Relaxed structures: Ge3Si

In Ge3Si, one Ge atom in 24 (next to 4 Ge) was replaced by P or Ga. All runs used one cell of 32 atoms, in which the atoms and the lattice relaxed.

Ge3Si (P63mc), relaxed in PBEsol (VASP):
{"group": "P6_3mc", "cell": {"a": 3.956, "c": 12.964}, "sites": [["Ge", "2a", 0, 0, 0.0932], ["Ge", "2a", 0, 0, 0.4044], ["Ge", "2b", "1/3", "2/3", 0.6581], ["Si", "2b", "1/3", "2/3", 0.8443]]}

P substituting for Ge (next to 4 Ge) in Ge3Si (P63mc), 1 in 24, spin-polarized, relaxed in PBEsol (VASP):
{"group": "P3m1", "cell": {"a": 7.907, "c": 12.91}, "sites": [["Ge", "1a", 0, 0, 0.0934], ["Ge", "1a", 0, 0, 0.408], ["Ge", "1a", 0, 0, 0.9042], ["Ge", "1b", "1/3", "2/3", 0.6593], ["Ge", "1c", "2/3", "1/3", 0.1574], ["Ge", "3d", 0.0001, 0.5001, 0.9034], ["Ge", "3d", 0.0002, 0.5001, 0.0938], ["Ge", "3d", 0.0037, 0.5018, 0.5916], ["Ge", "3d", 0.1659, 0.3317, 0.159], ["Ge", "3d", 0.3322, 0.1661, 0.6573], ["Ge", "3d", 0.5003, 0.0005, 0.4031], ["P", "1a", 0, 0, 0.5953], ["Si", "1b", "1/3", "2/3", 0.8446], ["Si", "1c", "2/3", "1/3", 0.3432], ["Si", "3d", 0.1667, 0.3335, 0.3458], ["Si", "3d", 0.3316, 0.1658, 0.8442]]}

Ga substituting for Ge (next to 4 Ge) in Ge3Si (P63mc), 1 in 24, relaxed in PBEsol (VASP):
{"group": "P3m1", "cell": {"a": 7.895, "c": 13.005}, "sites": [["Ga", "1a", 0, 0, 0.5903], ["Ge", "1a", 0, 0, 0.0928], ["Ge", "1a", 0, 0, 0.4051], ["Ge", "1a", 0, 0, 0.9045], ["Ge", "1b", "1/3", "2/3", 0.6575], ["Ge", "1c", "2/3", "1/3", 0.1587], ["Ge", "3d", 0.0001, 0.5, 0.0926], ["Ge", "3d", 0.0006, 0.5003, 0.4051], ["Ge", "3d", 0.1671, 0.3341, 0.1585], ["Ge", "3d", 0.3287, 0.1643, 0.659], ["Ge", "3d", 0.5, 0, 0.9048], ["Ge", "3d", 0.5017, 0.0034, 0.5938], ["Si", "1b", "1/3", "2/3", 0.8435], ["Si", "1c", "2/3", "1/3", 0.3447], ["Si", "3d", 0.166, 0.332, 0.3437], ["Si", "3d", 0.3346, 0.1673, 0.8435]]}
